Relaxed structures: In4S2Se3Te

Sheets with different numbers of (001) layers were taken from layered In4S2Se3Te, stacked as in the bulk. Indices refer to the conventional cell of the ordered crystal (Pm). Each sheet stands free in vacuum, and its atoms and in-plane lattice relaxed.

In4S2Se3Te (Pm), relaxed in rVV10 (our DFT code):
{"group": "Pm", "cell": {"a": 7.114, "b": 4.021, "c": 9.727, "beta": 92.3}, "sites": [["In", "1a", 0.3381, 0, 0.1958], ["In", "1a", 0.6983, 0, 0.7534], ["In", "1b", 0.1981, 0.5, 0.8165], ["In", "1b", 0.8424, 0.5, 0.2251], ["S", "1b", 0.1759, 0.5, 0.3293], ["S", "1b", 0.4315, 0.5, 0.0222], ["Se", "1a", 0.3464, 0, 0.6656], ["Se", "1a", 0.6607, 0, 0.3525], ["Se", "1b", 0.8836, 0.5, 0.6385], ["Te", "1a", 0.9247, 0, 0.0012]]}

In4S2Se3Te (Pm), relaxed in r2SCAN+D4 (our DFT code):
{"group": "Pm", "cell": {"a": 6.972, "b": 3.947, "c": 9.771, "beta": 92.16}, "sites": [["In", "1a", 0.3372, 0, 0.1916], ["In", "1a", 0.7001, 0, 0.7569], ["In", "1b", 0.1958, 0.5, 0.8223], ["In", "1b", 0.8411, 0.5, 0.2206], ["S", "1b", 0.1746, 0.5, 0.3212], ["S", "1b", 0.4322, 0.5, 0.0227], ["Se", "1a", 0.3469, 0, 0.6762], ["Se", "1a", 0.6607, 0, 0.3437], ["Se", "1b", 0.8841, 0.5, 0.6454], ["Te", "1a", 0.9272, 0, 0.9994]]}

A sheet of In4S2Se3Te (Pm), 1 layer, relaxed in HSE06+D3 (VASP):
10
Lattice="6.9561 0 0 0 3.9294 0 0 0 19.9613" pbc="T T F"
Se 6.281 1.965 6.531
Se 2.532 0 6.877
In 4.968 0 7.634
In 1.412 1.965 8.304
Te 6.429 0 9.996
S 2.969 1.965 10.257
In 2.294 0 11.915
In 5.781 1.965 12.195
S 1.101 1.965 13.157
Se 4.491 0 13.387

A sheet of In4S2Se3Te (Pm), 1 layer, relaxed in rVV10 (our DFT code):
10
Lattice="7.0702 0 0 0 4.0067 0 0 0 19.9613" pbc="T T F"
Se 6.317 2.003 6.457
Se 2.517 0 6.803
In 4.995 0 7.618
In 1.396 2.003 8.28
Te 6.549 0 10.003
S 3.081 2.003 10.223
In 2.378 0 11.923
In 5.903 2.003 12.249
S 1.164 2.003 13.214
Se 4.586 0 13.483

A sheet of In4S2Se3Te (Pm), 1 layer, relaxed in r2SCAN+D3(BJ) (our DFT code):
10
Lattice="6.9419 0 0 0 3.9357 0 0 0 19.9613" pbc="T T F"
Se 6.197 1.968 6.537
Se 2.477 0 6.875
In 4.905 0 7.672
In 1.365 1.968 8.309
Te 6.454 0 10.002
S 3.023 1.968 10.22
In 2.326 0 11.884
In 5.791 1.968 12.204
S 1.141 1.968 13.148
Se 4.503 0 13.402

A sheet of In4S2Se3Te (Pm), 1 layer, relaxed in r2SCAN+D4 (our DFT code):
10
Lattice="6.9507 0 0 0 3.9403 0 0 0 19.9613" pbc="T T F"
Se 6.221 1.97 6.531
Se 2.493 0 6.877
In 4.926 0 7.661
In 1.378 1.97 8.309
Te 6.459 0 10
S 3.019 1.97 10.23
In 2.317 0 11.893
In 5.787 1.97 12.201
S 1.127 1.97 13.151
Se 4.501 0 13.401

A sheet of In4S2Se3Te (Pm), 2 layers, relaxed in HSE06+D3 (VASP):
20
Lattice="6.9641 0 0 0 3.9298 0 0 0 29.6875" pbc="T T F"
Se 6.223 1.965 6.471
Se 2.484 0 6.793
In 4.913 0 7.583
In 1.361 1.965 8.215
Te 6.396 0 9.932
S 2.933 1.965 10.155
In 2.265 0 11.814
In 5.772 1.965 12.135
S 1.091 1.965 13.07
Se 4.456 0 13.294
Se 5.961 1.965 16.361
Se 2.209 0 16.675
In 4.639 0 17.453
In 1.096 1.965 18.103
Te 6.113 0 19.806
S 2.65 1.965 20.053
In 1.977 0 21.715
In 5.469 1.965 21.997
S 0.784 1.965 22.956
Se 4.174 0 23.187

A sheet of In4S2Se3Te (Pm), 2 layers, relaxed in rVV10 (our DFT code):
20
Lattice="7.0897 0 0 0 4.0108 0 0 0 29.6875" pbc="T T F"
Se 6.221 2.005 6.473
Se 2.436 0 6.779
In 4.901 0 7.646
In 1.307 2.005 8.246
Te 6.494 0 10.009
S 3.005 2.005 10.174
In 2.318 0 11.878
In 5.878 2.005 12.255
S 1.13 2.005 13.197
Se 4.52 0 13.447
Se 6.04 2.005 16.235
Se 2.228 0 16.527
In 4.696 0 17.382
In 1.117 2.005 18.01
Te 6.276 0 19.751
S 2.795 2.005 19.951
In 2.096 0 21.659
In 5.632 2.005 21.984
S 0.88 2.005 22.945
Se 4.307 0 23.216

A sheet of In4S2Se3Te (Pm), 2 layers, relaxed in r2SCAN+D3(BJ) (our DFT code):
20
Lattice="6.9516 0 0 0 3.9365 0 0 0 29.6875" pbc="T T F"
Se 6.108 1.968 6.566
Se 2.407 0 6.865
In 4.822 0 7.715
In 1.289 1.968 8.291
Te 6.41 0 10.023
S 2.972 1.968 10.18
In 2.287 0 11.846
In 5.781 1.968 12.232
S 1.131 1.968 13.139
Se 4.451 0 13.38
Se 5.915 1.968 16.286
Se 2.176 0 16.596
In 4.603 0 17.399
In 1.074 1.968 18.037
Te 6.154 0 19.728
S 2.721 1.968 19.949
In 2.018 0 21.615
In 5.487 1.968 21.922
S 0.828 1.968 22.871
Se 4.2 0 23.125

A sheet of In4S2Se3Te (Pm), 2 layers, relaxed in r2SCAN+D4 (our DFT code):
20
Lattice="6.9601 0 0 0 3.941 0 0 0 29.6875" pbc="T T F"
Se 6.146 1.971 6.518
Se 2.434 0 6.831
In 4.857 0 7.662
In 1.314 1.971 8.257
Te 6.428 0 9.981
S 2.983 1.971 10.156
In 2.295 0 11.821
In 5.79 1.971 12.192
S 1.131 1.971 13.107
Se 4.466 0 13.349
Se 5.92 1.971 16.311
Se 2.174 0 16.634
In 4.607 0 17.422
In 1.068 1.971 18.074
Te 6.145 0 19.761
S 2.703 1.971 19.996
In 1.998 0 21.661
In 5.472 1.971 21.958
S 0.803 1.971 22.913
Se 4.186 0 23.163
